Relaxed structures: Al2PSb

In Al2PSb, every Sb atom was replaced by As or Bi. Each began in the structure of Al2PSb, and the atoms and the lattice relaxed within its symmetry.

Al2PAs (R3m), held on the lattice of Al2PSb, relaxed in PBE (GPAW):
{"group": "R3m", "cell": {"a": 4.139, "c": 20.394}, "sites": [["Al", "3a", 0, 0, 0.0024], ["Al", "3a", 0, 0, 0.4974], ["As", "3a", 0, 0, 0.875], ["P", "3a", 0, 0, 0.3752]]}
